Relaxed structures: HfTa2C3

One point defect at a time was put into HfTa2C3: C vacancy (next to 6 Ta); Hf vacancy; Ta vacancy. The perfect cell has 24 atoms. Its lattice was held, and the atoms relaxed.

A neutral Hf vacancy in HfTa2C3 (P-3m1), 24-atom cell, relaxed in PBEsol (VASP):
{"group": "P-3m1", "cell": {"a": 6.355, "c": 7.777}, "sites": [["C", "1b", 0, 0, 0.5], ["C", "2d", "1/3", "2/3", 0.1726], ["C", "3f", 0, 0.5, 0.5], ["C", "6i", 0.1694, 0.3387, 0.8196], ["Hf", "3e", 0, 0.5, 0], ["Ta", "2d", "1/3", "2/3", 0.6567], ["Ta", "6i", 0.1631, 0.3263, 0.3287]]}

A neutral Ta vacancy in HfTa2C3 (P-3m1), 24-atom cell, relaxed in PBEsol (VASP):
{"group": "P3m1", "cell": {"a": 6.355, "c": 7.777}, "sites": [["C", "1a", 0, 0, 0.5014], ["C", "1b", "1/3", "2/3", 0.175], ["C", "1c", "2/3", "1/3", 0.824], ["C", "3d", 0.1612, 0.3225, 0.8283], ["C", "3d", 0.3344, 0.1672, 0.1745], ["C", "3d", 0.5033, 0.0065, 0.496], ["Hf", "1a", 0, 0, 0.0071], ["Hf", "3d", 0.0041, 0.5021, 0.992], ["Ta", "1c", "2/3", "1/3", 0.3292], ["Ta", "3d", 0.17, 0.3399, 0.3437], ["Ta", "3d", 0.3298, 0.1649, 0.6658]]}
